Trigonal La2MnRhO6 from first principles

La2MnRhO6 was built from La2CoRhO6 (R-3) by replacing Co by Mn.

How was it computed?
The geometry is from PBEsol (our DFT code, 420 eV cutoff) under symmetry constraints. Values from the machine-learned potential CHGNet 0.3.0 and r2SCAN (our DFT code) follow a separate relaxation.

Computing times, on virtual CPUs of a shared AMD EPYC server
Method | k-points | One run
PBEsol (our DFT code) | 7×7×7 | 59 s on 1 CPU
r2SCAN (our DFT code) | 7×7×7 | 67 s on 1 CPU
HSE06 (VASP) | 4×4×4 | not given
CHGNet 0.3.0 | n/a | under 1 s on 1 CPU
PBEsol+DMFT (w2dynamics) | 8×8×8 | not given
One run is the wall time to compute the 10-atom cell from scratch, at fixed geometry with those k-points, plus any analysis of its bands, orbitals and charges, which differs between methods. DMFT's k-points and times are for primitive cells, which can have fewer atoms, and one run covers its bands and all the iterations of its loop.

PBEsol often misses the gap of magnetic compounds like this one. The formation energy's elemental references include antiferromagnetic fcc Mn. Bulk La2MnRhO6 was computed with parallel spins. At its relaxed geometry under PBEsol, the lower of two antiparallel starts ends within 15 meV per magnetic atom, so the true order is left open.

Where are the atoms?
data_La2MnRhO6
_symmetry_space_group_name_H-M 'R-3'
_symmetry_Int_Tables_number 148
_cell_length_a 5.606
_cell_length_b 5.606
_cell_length_c 13.019
_cell_angle_alpha 90
_cell_angle_beta 90
_cell_angle_gamma 120
loop_
_atom_site_label
_atom_site_fract_x
_atom_site_fract_y
_atom_site_fract_z
O1 0.0858 0.3202 0.0831
Mn1 0 0 0
Rh1 0 0 0.5
La1 0 0 0.2501

What does the calculation predict?
Method | Formation energy (eV/atom) | Spin moment per atom (μB) | Volume per atom (Å³) | Bulk modulus (GPa)
PBEsol | −2.436 | 0.40 | 11.81 | 194
CHGNet 0.3.0 | n/a | n/a | 12.74 | 148
r2SCAN | −2.681 | 0.40 | 12.12 | n/a

It has no band gap in PBEsol, and the states at the Fermi level are mainly Mn d and Rh d. The hybrid HSE06 in our DFT code has no result, as its electronic state failed the program's own checks. Dynamical mean-field theory (PBEsol+DMFT in w2dynamics; U = 6.8 eV and J = 0.76 eV on Mn d; U = 4.5 eV and J = 0.67 eV on Rh d; a static U of 8 eV on O p; no 4f states) describes the paramagnet at 600 K. Such results depend on U and J, and some true Mott insulators stay metals. The paramagnet is a bad metal with frozen moments, and no quasiparticles at the Fermi level. It has unscreened d moments of up to 3.5 μB.

What is known of its stability?
At 0 K, PBEsol finds no imaginary vibration at the zone centre, though r2SCAN finds almost no stiffness against one strain.